Relaxed structures: Cd2Hg3STe4

In Cd2Hg3STe4, a fraction x of the Cd atoms was replaced by Zn. Every composition used one cell of 10 atoms with 2 of these sites, and the atoms and the lattice relaxed.

Cd2Hg3STe4 (Cm), relaxed in SG4 (VASP):
{"group": "Cm", "cell": {"a": 23.466, "b": 4.515, "c": 6.348, "beta": 105.66}, "sites": [["Cd", "2a", 0.0016, 0, 0.014], ["Cd", "2a", 0.3893, 0, 0.4003], ["Hg", "2a", 0.0973, 0.5, 0.6068], ["Hg", "2a", 0.2109, 0, 0.2153], ["Hg", "2a", 0.3005, 0.5, 0.7657], ["S", "2a", 0.3002, 0, 0.5525], ["Te", "2a", 0.1055, 0, 0.3544], ["Te", "2a", 0.2036, 0.5, 0.9477], ["Te", "2a", 0.3964, 0.5, 0.146], ["Te", "2a", 0.4947, 0, 0.7473]]}

Cd2Hg3STe4 (Cm), relaxed in BLYP (VASP):
{"group": "Cm", "cell": {"a": 24.556, "b": 4.737, "c": 6.65, "beta": 105.65}, "sites": [["Cd", "2a", 0.0005, 0, 0.0093], ["Cd", "2a", 0.39, 0, 0.4022], ["Hg", "2a", 0.097, 0.5, 0.6015], ["Hg", "2a", 0.2109, 0, 0.2156], ["Hg", "2a", 0.301, 0.5, 0.7742], ["S", "2a", 0.3012, 0, 0.5496], ["Te", "2a", 0.1039, 0, 0.3499], ["Te", "2a", 0.2031, 0.5, 0.9474], ["Te", "2a", 0.3974, 0.5, 0.1511], ["Te", "2a", 0.495, 0, 0.7491]]}

Cd2Hg3STe4 (Cm), relaxed in r2SCAN+D3(BJ)-ATM (our DFT code):
{"group": "Cm", "cell": {"a": 23.573, "b": 4.538, "c": 6.369, "beta": 105.64}, "sites": [["Cd", "2a", 0.1107, 0.5, 0.6], ["Cd", "2a", 0.4983, 0.5, 0.9853], ["Hg", "2a", 0.1997, 0, 0.2342], ["Hg", "2a", 0.2886, 0.5, 0.785], ["Hg", "2a", 0.4033, 0, 0.3941], ["S", "2a", 0.1995, 0.5, 0.4472], ["Te", "2a", 0.0055, 0.5, 0.2521], ["Te", "2a", 0.1037, 0, 0.8539], ["Te", "2a", 0.2965, 0, 0.0526], ["Te", "2a", 0.3943, 0.5, 0.6457]]}

Cd2Hg3STe4 (Cm), relaxed in HSE06 (our DFT code):
{"group": "Cm", "cell": {"a": 23.67, "b": 4.558, "c": 6.397, "beta": 105.65}, "sites": [["Cd", "2a", 0.1106, 0.5, 0.5995], ["Cd", "2a", 0.4985, 0.5, 0.9888], ["Hg", "2a", 0.1998, 0, 0.2301], ["Hg", "2a", 0.2894, 0.5, 0.7839], ["Hg", "2a", 0.4023, 0, 0.3954], ["S", "2a", 0.1998, 0.5, 0.4478], ["Te", "2a", 0.0047, 0.5, 0.2538], ["Te", "2a", 0.1035, 0, 0.8544], ["Te", "2a", 0.2966, 0, 0.0505], ["Te", "2a", 0.3949, 0.5, 0.6458]]}

Cd2Hg3STe4 (Cm), relaxed in HISS+SOC (our DFT code):
{"group": "Cm", "cell": {"a": 23.479, "b": 4.512, "c": 6.35, "beta": 105.67}, "sites": [["Cd", "2a", 0.0015, 0, 0.0116], ["Cd", "2a", 0.3892, 0, 0.4004], ["Hg", "2a", 0.0987, 0.5, 0.6077], ["Hg", "2a", 0.21, 0, 0.2167], ["Hg", "2a", 0.2999, 0.5, 0.7671], ["S", "2a", 0.2997, 0, 0.5519], ["Te", "2a", 0.1053, 0, 0.3559], ["Te", "2a", 0.2039, 0.5, 0.9508], ["Te", "2a", 0.3959, 0.5, 0.1431], ["Te", "2a", 0.4958, 0, 0.7449]]}

Cd2Hg3STe4 (Cm), relaxed in LDA (SIESTA):
{"group": "Cm", "cell": {"a": 23.365, "b": 4.494, "c": 6.314, "beta": 105.62}, "sites": [["Cd", "2a", 0.0013, 0, 0.9863], ["Cd", "2a", 0.3893, 0, 0.3781], ["Hg", "2a", 0.0958, 0.5, 0.5864], ["Hg", "2a", 0.2121, 0, 0.2076], ["Hg", "2a", 0.3009, 0.5, 0.8398], ["S", "2a", 0.3009, 0, 0.0477], ["Te", "2a", 0.1059, 0, 0.8584], ["Te", "2a", 0.2035, 0.5, 0.4618], ["Te", "2a", 0.3963, 0.5, 0.6455], ["Te", "2a", 0.4938, 0, 0.2383]]}

ZnCdHg3STe4 (Cm), relaxed in PBEsol (our DFT code):
{"group": "Cm", "cell": {"a": 23.061, "b": 4.445, "c": 6.29, "beta": 105.69}, "sites": [["Cd", "2a", 0.3931, 0, 0.3811], ["Hg", "2a", 0.0942, 0.5, 0.5832], ["Hg", "2a", 0.2075, 0, 0.2015], ["Hg", "2a", 0.3033, 0.5, 0.8403], ["S", "2a", 0.3008, 0, 0.0558], ["Te", "2a", 0.0989, 0, 0.8585], ["Te", "2a", 0.2037, 0.5, 0.4666], ["Te", "2a", 0.4023, 0.5, 0.6591], ["Te", "2a", 0.4953, 0, 0.2137], ["Zn", "2a", 0.0008, 0, 0.9902]]}

ZnCdHg3STe4 (Cm), relaxed in SG4 (VASP):
{"group": "Cm", "cell": {"a": 23.075, "b": 4.446, "c": 6.293, "beta": 105.69}, "sites": [["Cd", "2a", 0.3931, 0, 0.3807], ["Hg", "2a", 0.0938, 0.5, 0.5832], ["Hg", "2a", 0.2075, 0, 0.2026], ["Hg", "2a", 0.3034, 0.5, 0.8398], ["S", "2a", 0.3007, 0, 0.0553], ["Te", "2a", 0.0991, 0, 0.8587], ["Te", "2a", 0.2036, 0.5, 0.467], ["Te", "2a", 0.4025, 0.5, 0.6596], ["Te", "2a", 0.4952, 0, 0.213], ["Zn", "2a", 0.001, 0, 0.9901]]}

ZnCdHg3STe4 (Cm), relaxed in BLYP (VASP):
{"group": "Cm", "cell": {"a": 24.175, "b": 4.662, "c": 6.587, "beta": 105.78}, "sites": [["Cd", "2a", 0.3937, 0, 0.3807], ["Hg", "2a", 0.0935, 0.5, 0.5871], ["Hg", "2a", 0.2084, 0, 0.2045], ["Hg", "2a", 0.3032, 0.5, 0.8327], ["S", "2a", 0.3018, 0, 0.0591], ["Te", "2a", 0.0981, 0, 0.8606], ["Te", "2a", 0.2029, 0.5, 0.4657], ["Te", "2a", 0.4029, 0.5, 0.6567], ["Te", "2a", 0.4954, 0, 0.2134], ["Zn", "2a", 0.0002, 0, 0.9895]]}

ZnCdHg3STe4 (Cm), relaxed in r2SCAN+D3(BJ)-ATM (our DFT code):
{"group": "Cm", "cell": {"a": 23.16, "b": 4.466, "c": 6.318, "beta": 105.63}, "sites": [["Cd", "2a", 0.3931, 0, 0.3812], ["Hg", "2a", 0.0936, 0.5, 0.5827], ["Hg", "2a", 0.2075, 0, 0.2024], ["Hg", "2a", 0.3034, 0.5, 0.8395], ["S", "2a", 0.3009, 0, 0.0559], ["Te", "2a", 0.099, 0, 0.8588], ["Te", "2a", 0.2037, 0.5, 0.4672], ["Te", "2a", 0.4027, 0.5, 0.6595], ["Te", "2a", 0.4952, 0, 0.2127], ["Zn", "2a", 0.001, 0, 0.9902]]}

ZnCdHg3STe4 (Cm), relaxed in HSE06 (our DFT code):
{"group": "Cm", "cell": {"a": 23.295, "b": 4.489, "c": 6.348, "beta": 105.68}, "sites": [["Cd", "2a", 0.3929, 0, 0.3808], ["Hg", "2a", 0.0945, 0.5, 0.5857], ["Hg", "2a", 0.2077, 0, 0.2018], ["Hg", "2a", 0.3027, 0.5, 0.8358], ["S", "2a", 0.3007, 0, 0.0548], ["Te", "2a", 0.0992, 0, 0.8582], ["Te", "2a", 0.2035, 0.5, 0.4644], ["Te", "2a", 0.4021, 0.5, 0.6596], ["Te", "2a", 0.4958, 0, 0.2174], ["Zn", "2a", 0.0009, 0, 0.9915]]}

ZnCdHg3STe4 (Cm), relaxed in HISS+SOC (our DFT code):
{"group": "Cm", "cell": {"a": 23.094, "b": 4.447, "c": 6.297, "beta": 105.67}, "sites": [["Cd", "2a", 0.3926, 0, 0.3805], ["Hg", "2a", 0.0954, 0.5, 0.5856], ["Hg", "2a", 0.2072, 0, 0.2002], ["Hg", "2a", 0.3024, 0.5, 0.837], ["S", "2a", 0.3001, 0, 0.0537], ["Te", "2a", 0.0994, 0, 0.857], ["Te", "2a", 0.2038, 0.5, 0.4635], ["Te", "2a", 0.4017, 0.5, 0.661], ["Te", "2a", 0.4963, 0, 0.2195], ["Zn", "2a", 0.0011, 0, 0.992]]}

ZnCdHg3STe4 (Cm), relaxed in LDA (SIESTA):
{"group": "Cm", "cell": {"a": 23.018, "b": 4.435, "c": 6.27, "beta": 105.59}, "sites": [["Cd", "2a", 0.3927, 0, 0.3801], ["Hg", "2a", 0.0928, 0.5, 0.5826], ["Hg", "2a", 0.2093, 0, 0.2041], ["Hg", "2a", 0.3035, 0.5, 0.8436], ["S", "2a", 0.3014, 0, 0.0543], ["Te", "2a", 0.1001, 0, 0.8606], ["Te", "2a", 0.2035, 0.5, 0.4686], ["Te", "2a", 0.4017, 0.5, 0.6561], ["Te", "2a", 0.4944, 0, 0.2127], ["Zn", "2a", 0.0006, 0, 0.9874]]}

Zn2Hg3STe4 (Cm), relaxed in r2SCAN (our DFT code):
{"group": "Cm", "cell": {"a": 22.978, "b": 4.426, "c": 6.226, "beta": 105.56}, "sites": [["Hg", "2a", 0.1921, 0, 0.2243], ["Hg", "2a", 0.2881, 0.5, 0.7871], ["Hg", "2a", 0.4103, 0, 0.4026], ["S", "2a", 0.1923, 0.5, 0.4575], ["Te", "2a", 0.0113, 0.5, 0.2342], ["Te", "2a", 0.0979, 0, 0.8222], ["Te", "2a", 0.2969, 0, 0.071], ["Te", "2a", 0.401, 0.5, 0.671], ["Zn", "2a", 0.0027, 0, 0.989], ["Zn", "2a", 0.1073, 0.5, 0.5912]]}

Zn2Hg3STe4 (Cm), relaxed in PBEsol (our DFT code):
{"group": "Cm", "cell": {"a": 22.76, "b": 4.385, "c": 6.18, "beta": 105.63}, "sites": [["Hg", "2a", 0.0908, 0.5, 0.6007], ["Hg", "2a", 0.2112, 0, 0.2145], ["Hg", "2a", 0.3079, 0.5, 0.7727], ["S", "2a", 0.3073, 0, 0.5426], ["Te", "2a", 0.0989, 0, 0.3304], ["Te", "2a", 0.2035, 0.5, 0.9306], ["Te", "2a", 0.4019, 0.5, 0.1765], ["Te", "2a", 0.4888, 0, 0.7646], ["Zn", "2a", 0.3926, 0, 0.4073], ["Zn", "2a", 0.4972, 0.5, 0.01]]}

Zn2Hg3STe4 (Cm), relaxed in SG4 (VASP):
{"group": "Cm", "cell": {"a": 22.765, "b": 4.387, "c": 6.18, "beta": 105.63}, "sites": [["Hg", "2a", 0.0902, 0.5, 0.5996], ["Hg", "2a", 0.2114, 0, 0.2133], ["Hg", "2a", 0.3083, 0.5, 0.774], ["S", "2a", 0.3072, 0, 0.5431], ["Te", "2a", 0.0991, 0, 0.3301], ["Te", "2a", 0.2034, 0.5, 0.9294], ["Te", "2a", 0.4021, 0.5, 0.1777], ["Te", "2a", 0.4885, 0, 0.7649], ["Zn", "2a", 0.3924, 0, 0.4074], ["Zn", "2a", 0.4973, 0.5, 0.0105]]}

Zn2Hg3STe4 (Cm), relaxed in BLYP (VASP):
{"group": "Cm", "cell": {"a": 23.861, "b": 4.601, "c": 6.469, "beta": 105.52}, "sites": [["Hg", "2a", 0.1924, 0, 0.2186], ["Hg", "2a", 0.2878, 0.5, 0.7892], ["Hg", "2a", 0.4102, 0, 0.4071], ["S", "2a", 0.1918, 0.5, 0.459], ["Te", "2a", 0.0106, 0.5, 0.2341], ["Te", "2a", 0.0975, 0, 0.8209], ["Te", "2a", 0.2974, 0, 0.07], ["Te", "2a", 0.4018, 0.5, 0.673], ["Zn", "2a", 0.0033, 0, 0.9897], ["Zn", "2a", 0.1071, 0.5, 0.5883]]}

Zn2Hg3STe4 (Cm), relaxed in r2SCAN+D3(BJ)-ATM (our DFT code):
{"group": "Cm", "cell": {"a": 22.876, "b": 4.404, "c": 6.197, "beta": 105.57}, "sites": [["Hg", "2a", 0.0895, 0.5, 0.5982], ["Hg", "2a", 0.2119, 0, 0.2133], ["Hg", "2a", 0.308, 0.5, 0.7751], ["S", "2a", 0.3077, 0, 0.5427], ["Te", "2a", 0.0991, 0, 0.3291], ["Te", "2a", 0.2031, 0.5, 0.9285], ["Te", "2a", 0.4021, 0.5, 0.1779], ["Te", "2a", 0.4885, 0, 0.7658], ["Zn", "2a", 0.3927, 0, 0.4081], ["Zn", "2a", 0.4973, 0.5, 0.0112]]}

Zn2Hg3STe4 (Cm), relaxed in HSE06 (our DFT code):
{"group": "Cm", "cell": {"a": 22.994, "b": 4.433, "c": 6.243, "beta": 105.62}, "sites": [["Hg", "2a", 0.0913, 0.5, 0.5993], ["Hg", "2a", 0.211, 0, 0.2136], ["Hg", "2a", 0.3072, 0.5, 0.7749], ["S", "2a", 0.3068, 0, 0.543], ["Te", "2a", 0.0992, 0, 0.3323], ["Te", "2a", 0.2034, 0.5, 0.933], ["Te", "2a", 0.4016, 0.5, 0.1738], ["Te", "2a", 0.4897, 0, 0.763], ["Zn", "2a", 0.3923, 0, 0.4075], ["Zn", "2a", 0.4976, 0.5, 0.0095]]}
